Ti6VCrMn8 (I4/mmm)

Ti6VCrMn8 was derived from Ti3VMn4 (P4/mmm) by replacing 50% of the V by Cr in an ordered pattern.

PBEsol: plane-wave DFT, gave the structure
HSE06: hybrid DFT, at the PBEsol geometry
PET-OMat-S: machine-learned potential, relaxed for itself
r2SCAN: meta-GGA DFT, relaxed for itself

Computing times, on virtual CPUs of a shared AMD EPYC server
Method | k-points | One run
PBEsol | 7×7×7 | 87 s on 1 CPU
r2SCAN | 7×7×7 | 88 s on 1 CPU
HSE06 | 7×7×7 | 94 s on 16 CPUs
PET-OMat-S | n/a | under 1 s on 1 CPU
One run is the wall time to compute the 16-atom cell from scratch, at fixed geometry with those k-points, plus any analysis of its bands, orbitals and charges, which differs between methods.

The properties listed below are for a state with no moment on Cr or Mn. The formation energy's elemental references include antiferromagnetic fcc Mn. HSE06 tends to make a metal's bands too wide and its moments too large, so a GGA is often nearer to measurement. The density of states is a broadened average over interpolated bands, and can be 20% or more from the value at the Fermi level itself. A review of the runs doubts the density of states, as the average over energy may be far from the value at the Fermi level itself, and can even change the other way.

The crystal is tetragonal, I4/mmm (No. 139), with a = 4.101 Å, c = 23.323 Å. Its sites are Ti 4e (0, 0, 0.2501), 4e (0, 0, 0.1237), 4e (0, 0, 0.3763); Cr 2a (0, 0, 0); V 2b (0, 0, 1/2); Mn 8g (0, 1/2, 0.1860), 8g (0, 1/2, 0.0580).

Formation energy (eV/atom): PBEsol gives −0.273, PET-OMat-S gives −0.266, r2SCAN gives −0.043
Volume per atom (Å³): PBEsol gives 12.26, PET-OMat-S gives 12.82, r2SCAN gives 12.52
Bulk modulus (GPa): PBEsol gives 217, PET-OMat-S gives 158, r2SCAN gives 212
Density of states within 0.4 eV of E_F (states/eV per atom): PBEsol gives 0.91, HSE06 gives 0.67, r2SCAN gives 0.91
Shear modulus (GPa): PBEsol gives 89, PET-OMat-S gives 69, r2SCAN gives 87
Debye temperature from elasticity (K): PBEsol gives 515, PET-OMat-S gives 456, r2SCAN gives 511

It has no band gap in PBEsol, and the states at the Fermi level are mainly Mn d. It has none in HSE06 either.

At 0 K, PBEsol finds no imaginary vibration at the zone centre. Its PBEsol energy of mixing from Ti3VMn4 and Ti3CrMn4 in the P4/mmm structure is −3 meV/atom.